Relaxed structures: TaRhCo4

In TaRhCo4, every Rh atom was replaced by Ni or Ag. Each began in the structure of TaRhCo4, and the atoms and the lattice relaxed within its symmetry.

TaRhCo4 (F-43m), spin-polarized, relaxed in optB86b-vdW (VASP):
{"group": "F-43m", "cell": {"a": 6.617}, "sites": [["Co", "16e", 0.1244, 0.1244, 0.6244], ["Rh", "4c", 0.25, 0.25, 0.25], ["Ta", "4a", 0, 0, 0]]}

TaNiCo4 (F-43m), spin-polarized, relaxed in optB86b-vdW (VASP):
{"group": "F-43m", "cell": {"a": 6.529}, "sites": [["Co", "16e", 0.1242, 0.1242, 0.6242], ["Ni", "4c", 0.25, 0.25, 0.25], ["Ta", "4a", 0, 0, 0]]}

TaAgCo4 (F-43m), spin-polarized, relaxed in optB86b-vdW (VASP):
{"group": "F-43m", "cell": {"a": 6.662}, "sites": [["Ag", "4c", 0.25, 0.25, 0.25], ["Co", "16e", 0.125, 0.125, 0.625], ["Ta", "4a", 0, 0, 0]]}

TaAgCo4 (F-43m), spin-polarized, relaxed in HSE06 (our DFT code) (doubtful):
{"group": "F-43m", "cell": {"a": 6.889}, "sites": [["Ag", "4c", 0.25, 0.25, 0.25], ["Co", "16e", 0.1292, 0.1292, 0.6292], ["Ta", "4a", 0, 0, 0]]}

TaAgCo4 (F-43m), held on the lattice of TaRhCo4, spin-polarized, relaxed in PBEsol (our DFT code):
{"group": "F-43m", "cell": {"a": 6.586}, "sites": [["Ag", "4c", 0.25, 0.25, 0.25], ["Co", "16e", 0.1249, 0.1249, 0.6249], ["Ta", "4a", 0, 0, 0]]}

TaAgCo4 (F-43m), held on the lattice of TaRhCo4, spin-polarized, relaxed in optB86b-vdW (VASP):
{"group": "F-43m", "cell": {"a": 6.617}, "sites": [["Ag", "4c", 0.25, 0.25, 0.25], ["Co", "16e", 0.1249, 0.1249, 0.6249], ["Ta", "4a", 0, 0, 0]]}

TaAgCo4 (F-43m), held on the lattice of TaRhCo4, spin-polarized, relaxed in r2SCAN (our DFT code) (doubtful):
{"group": "F-43m", "cell": {"a": 6.66}, "sites": [["Ag", "4c", 0.25, 0.25, 0.25], ["Co", "16e", 0.1256, 0.1256, 0.6256], ["Ta", "4a", 0, 0, 0]]}
